AgSbS2 (P4mm)

AgSbS2 was derived from AgSbO2 (Pma2; itself made from PbO by substitution) by replacing O by S.

Method
Structure relaxed by r2SCAN in the program VASP. Relaxed separately: PBEsol (VASP), the machine-learned potential MACE-MPA-0 and rMS-RPBEl (VASP).

Computing times, on virtual CPUs of a shared AMD EPYC server
Method | k-points | One run
r2SCAN (VASP) | 5×5×5 | not given
r2SCAN (GPAW) | 5×5×5 | 16 min on 8 CPUs
PBEsol (VASP) | 5×5×5 | not given
MS2 (GPAW) | 5×5×5 | 8.9 min on 2 CPUs
rMS-RPBEl (VASP) | 5×5×5 | not given
HSE06 (VASP) | 3×3×3 | not given
MACE-MPA-0 | n/a | under 1 s on 1 CPU
One run is the wall time to compute the 8-atom cell from scratch, at fixed geometry with those k-points, plus any analysis of its bands, orbitals and charges, which differs between methods. Semilocal runs correct the energies, forces and stresses of HSE06 (VASP) for a coarse k-mesh, and a single run's time leaves them out.

The formation energy's elemental references include the S8 molecule. rMS-RPBEl is a regularised meta-GGA “made simple”, meant for molecules on metals.

Structure
Tetragonal, P4mm (No. 99), with a = 3.878 Å, c = 5.895 Å
S 1a (0, 0, 0.808), 1b (1/2, 1/2, 0.271)
Ag 1b (1/2, 1/2, 0.710)
Sb 1a (0, 0, 0.212)

Ag has 5 S at 2.59 to 2.80 Å; Sb has 5 S at 2.38 to 2.76 Å.

Properties
Property | Method and value
Formation energy (eV/atom) | r2SCAN gives −0.212, PBEsol gives −0.169, MACE-MPA-0 gives −0.142, rMS-RPBEl gives −0.022
Volume per atom (Å³) | r2SCAN gives 22.17, PBEsol gives 21.10, MACE-MPA-0 gives 23.38, rMS-RPBEl gives 22.64

It has no band gap in r2SCAN.

Experiment
A sample of this composition has been made, with a cell that fits Fm-3m (Razmara et al., 2011).

Stability
At 0 K, PBEsol finds a vibration that is very soft or unstable.